Relaxed structures: W2Se3S

Biaxial strain was applied to a sheet of W2Se3S in its plane. Positive strain is tensile. Only the atoms relaxed in the strained cells.

A sheet of W2Se3S, relaxed in PBE:
12
Lattice="6.569 0.0007 0 -3.2837 5.6877 0 0 0 16.4303" pbc="T T F"
Se 4.925 0.948 6.529
Se 0.002 3.793 6.492
Se 3.283 3.791 6.529
S 1.644 0.949 6.701
W 0.016 0.009 8.217
W 1.626 2.835 8.215
W -1.625 2.853 8.213
W -0.016 5.679 8.215
S 0.002 3.793 9.729
Se 1.644 0.949 9.938
Se 4.925 0.947 9.901
Se 3.283 3.792 9.901

A sheet of W2Se3S, -2% biaxial strain in its plane, relaxed in PBE:
12
Lattice="6.4377 0.0007 0 -3.2181 5.5741 0 0 0 16.4303" pbc="T T F"
Se 4.827 0.929 6.502
Se 0.002 3.717 6.471
Se 3.218 3.716 6.502
S 1.611 0.93 6.678
W 0.013 0.007 8.216
W -1.596 2.794 8.214
W 1.597 2.78 8.215
W -0.012 5.567 8.215
S 0.002 3.717 9.752
Se 4.827 0.928 9.928
Se 3.218 3.716 9.928
Se 1.611 0.93 9.959

A sheet of W2Se3S, -1% biaxial strain in its plane, relaxed in PBE:
12
Lattice="6.5034 0.0007 0 -3.2509 5.631 0 0 0 16.4303" pbc="T T F"
Se 4.876 0.938 6.515
Se 0.002 3.755 6.482
Se 3.251 3.753 6.515
S 1.628 0.94 6.69
W 0.015 0.008 8.216
W -1.611 2.824 8.214
W 1.612 2.807 8.215
W -0.014 5.623 8.215
S 0.002 3.755 9.74
Se 1.627 0.939 9.948
Se 4.876 0.938 9.915
Se 3.25 3.754 9.915

A sheet of W2Se3S, +1% biaxial strain in its plane, relaxed in PBE:
12
Lattice="6.6348 0.0007 0 -3.3166 5.7448 0 0 0 16.4303" pbc="T T F"
Se 4.974 0.957 6.542
Se 0.002 3.831 6.503
Se 3.316 3.829 6.542
S 1.661 0.959 6.712
W 0.018 0.011 8.217
W -1.64 2.883 8.213
W 1.641 2.862 8.215
W -0.017 5.735 8.215
S 0.003 3.831 9.718
Se 1.66 0.959 9.927
Se 4.974 0.957 9.888
Se 3.316 3.829 9.888

A sheet of W2Se3S, +2% biaxial strain in its plane, relaxed in PBE:
12
Lattice="6.7005 0.0007 0 -3.3494 5.8017 0 0 0 16.4303" pbc="T T F"
Se 0.002 3.869 6.513
Se 5.023 0.967 6.555
Se 3.349 3.867 6.555
S 1.677 0.968 6.723
W 0.02 0.012 8.217
W -1.655 2.912 8.213
W 1.655 2.89 8.215
W -0.019 5.79 8.215
S 0.003 3.869 9.707
Se 1.677 0.968 9.917
Se 5.023 0.966 9.875
Se 3.348 3.867 9.875
